Relaxed structures: Sr2AlNbO6

In Sr2AlNbO6, every Al atom was replaced by Fe or Sb. Each began in the structure of Sr2AlNbO6, and the atoms and the lattice relaxed within its symmetry.

Sr2SbNbO6 (P4/mmm), unstable to distortion according to a learned potential, relaxed in PBE:
{"group": "P4/mmm", "cell": {"a": 4.186, "c": 8.386}, "sites": [["Nb", "1a", 0, 0, 0], ["O", "2e", 0, 0.5, 0.5], ["O", "2f", 0, 0.5, 0], ["O", "2g", 0, 0, 0.2323], ["Sb", "1b", 0, 0, 0.5], ["Sr", "2h", 0.5, 0.5, 0.2483]]}

Sr2FeNbO6 (P4/mmm), held on the lattice of Sr2AlNbO6, spin-polarized, relaxed in PBE:
{"group": "P4/mmm", "cell": {"a": 3.959, "c": 7.865}, "sites": [["Fe", "1b", 0, 0, 0.5], ["Nb", "1a", 0, 0, 0], ["O", "2e", 0, 0.5, 0.5], ["O", "2f", 0, 0.5, 0], ["O", "2g", 0, 0, 0.2487], ["Sr", "2h", 0.5, 0.5, 0.2789]]}
